Relaxed structures: Nb2O5

In Nb2O5, one O atom in 20 (next to 3 Nb) was replaced by N, F or Cl. All runs used one cell of 28 atoms, in which the atoms and the lattice relaxed.

N substituting for O (next to 3 Nb) in Nb2O5 (C2/c), 1 in 20, spin-polarized, relaxed in PBEsol:
28
Lattice="6.4178 2.4502 0.0247 -1.3817 4.9081 5.4094 -1.3862 -4.8807 5.3835" pbc="T T T"
Nb 1.4 1.235 1.413
O 6.058 2.965 1.372
O 3.274 2.11 2.017
O 0.768 2.698 2.613
O 4.318 -0.272 2.862
O 1.784 0.338 3.382
O -1.027 -0.517 4.036
Nb 3.587 1.277 4.03
Nb 0.762 -1.173 4.062
Nb 0.753 3.746 4.115
O 2.571 -2.096 4.703
O 2.59 2.772 4.694
O 0.085 -2.672 5.276
O 0.076 2.271 5.328
O 3.58 0.259 5.527
O 3.52 5.159 5.548
O 1.081 -0.317 6.083
N 1.132 4.578 6.093
Nb 2.871 -1.239 6.726
O -1.694 0.523 6.693
Nb 0.055 1.185 6.789
Nb 2.888 3.638 6.778
O 1.878 2.126 7.438
O -0.622 2.71 7.987
O 2.871 -0.231 8.225
O 0.378 0.372 8.782
Nb 2.187 1.297 9.428
O 3.978 1.947 9.447

F substituting for O (next to 3 Nb) in Nb2O5 (C2/c), 1 in 20, relaxed in PBEsol:
28
Lattice="6.4533 2.4142 0.0841 -1.3721 4.9228 5.3864 -1.3261 -4.8534 5.3355" pbc="T T T"
O 6.096 2.926 1.442
Nb 1.357 1.313 1.53
O 3.256 2.108 2.031
O 0.682 2.763 2.535
O 4.305 -0.245 2.786
O 1.786 0.363 3.38
Nb 3.627 1.275 3.984
Nb 0.778 -1.193 4.081
O 5.442 1.877 4.091
Nb 0.727 3.701 4.124
O 2.645 -2.096 4.687
O 2.633 2.8 4.732
O 0.147 -2.699 5.254
O 0.16 2.235 5.305
O 3.636 0.246 5.491
O 3.598 5.132 5.543
O 1.141 -0.331 6.074
F 1.053 4.579 6.126
Nb 2.981 -1.228 6.679
O -1.603 0.543 6.731
Nb 3.126 3.622 6.7
Nb 0.226 1.199 6.833
O 1.972 2.144 7.379
O -0.544 2.723 7.971
O 2.964 -0.21 8.175
O 0.467 0.365 8.835
O -2.352 -0.474 9.422
Nb 2.266 1.33 9.362

Cl substituting for O (next to 3 Nb) in Nb2O5 (C2/c), 1 in 20, relaxed in PBEsol:
28
Lattice="6.45 2.3973 0.125 -1.432 5.1379 5.5774 -1.2819 -4.841 5.3487" pbc="T T T"
Nb 1.251 1.549 1.632
O 6.031 3.042 1.591
O 3.202 2.195 2.139
O 4.394 -0.277 2.825
O 1.758 0.451 3.463
Nb 0.811 -1.189 4.061
Nb 3.597 1.381 4.073
O 5.46 1.859 4.122
Nb 0.609 3.827 4.225
O 2.673 -2.142 4.735
O 2.704 2.849 4.847
O 0.131 -2.593 5.315
O 0.183 2.302 5.388
O 3.631 0.275 5.542
O 3.604 5.243 5.713
O 1.146 -0.227 6.163
Cl 0.905 4.683 6.471
Nb 2.967 -1.095 6.811
O -1.508 0.714 6.915
Nb 0.318 1.303 6.954
Nb 3.205 3.802 6.98
O 2.013 2.284 7.562
O -0.72 -1.855 7.921
O -0.51 2.915 8.183
O 2.932 -0.086 8.289
O 0.459 0.495 9.01
Nb 2.173 1.502 9.575
O 4.056 2.067 9.682
